Relaxed structures: Cd2ZnS2Se

Biaxial strain was applied to Cd2ZnS2Se in the (0001) plane. Positive strain is tensile. Indices refer to the conventional cell of the ordered crystal (P3m1). The atoms and the rest of the lattice relaxed, so that the only stress is the imposed one.

Cd2ZnS2Se (P3m1), +0.75% biaxial strain in the (0001) plane, relaxed in PBEsol (VASP):
{"group": "P3m1", "cell": {"a": 4.083, "c": 20.093}, "sites": [["Cd", "1a", 0, 0, 0.9966], ["Cd", "1c", "2/3", "1/3", 0.1652], ["Cd", "1c", "2/3", "1/3", 0.4959], ["Cd", "1c", "2/3", "1/3", 0.8273], ["S", "1a", 0, 0, 0.8713], ["S", "1c", "2/3", "1/3", 0.0404], ["S", "1c", "2/3", "1/3", 0.3705], ["S", "1c", "2/3", "1/3", 0.7014], ["Se", "1a", 0, 0, 0.2181], ["Se", "1a", 0, 0, 0.549], ["Zn", "1a", 0, 0, 0.3396], ["Zn", "1a", 0, 0, 0.6706]]}

Cd2ZnS2Se (P3m1), +1.5% biaxial strain in the (0001) plane, relaxed in PBEsol (VASP):
{"group": "P3m1", "cell": {"a": 4.114, "c": 19.975}, "sites": [["Cd", "1a", 0, 0, 0.9972], ["Cd", "1c", "2/3", "1/3", 0.1657], ["Cd", "1c", "2/3", "1/3", 0.4965], ["Cd", "1c", "2/3", "1/3", 0.8279], ["S", "1a", 0, 0, 0.8709], ["S", "1c", "2/3", "1/3", 0.0398], ["S", "1c", "2/3", "1/3", 0.3701], ["S", "1c", "2/3", "1/3", 0.7012], ["Se", "1a", 0, 0, 0.2175], ["Se", "1a", 0, 0, 0.5485], ["Zn", "1a", 0, 0, 0.3398], ["Zn", "1a", 0, 0, 0.6709]]}

Cd2ZnS2Se (P3m1), +2.25% biaxial strain in the (0001) plane, relaxed in PBEsol (VASP):
{"group": "P3m1", "cell": {"a": 4.144, "c": 19.858}, "sites": [["Cd", "1a", 0, 0, 0.9977], ["Cd", "1c", "2/3", "1/3", 0.1661], ["Cd", "1c", "2/3", "1/3", 0.497], ["Cd", "1c", "2/3", "1/3", 0.8286], ["S", "1a", 0, 0, 0.8705], ["S", "1c", "2/3", "1/3", 0.0393], ["S", "1c", "2/3", "1/3", 0.3698], ["S", "1c", "2/3", "1/3", 0.7009], ["Se", "1a", 0, 0, 0.2169], ["Se", "1a", 0, 0, 0.548], ["Zn", "1a", 0, 0, 0.34], ["Zn", "1a", 0, 0, 0.6712]]}

Cd2ZnS2Se (P3m1), +2.25% biaxial strain in the (0001) plane, other dimensions held, relaxed in PBEsol (VASP):
{"group": "P3m1", "cell": {"a": 4.144, "c": 20.211}, "sites": [["Cd", "1a", 0, 0, 0.9971], ["Cd", "1c", "2/3", "1/3", 0.1656], ["Cd", "1c", "2/3", "1/3", 0.4965], ["Cd", "1c", "2/3", "1/3", 0.8281], ["S", "1a", 0, 0, 0.8712], ["S", "1c", "2/3", "1/3", 0.0401], ["S", "1c", "2/3", "1/3", 0.3705], ["S", "1c", "2/3", "1/3", 0.7017], ["Se", "1a", 0, 0, 0.2172], ["Se", "1a", 0, 0, 0.5484], ["Zn", "1a", 0, 0, 0.3391], ["Zn", "1a", 0, 0, 0.6704]]}
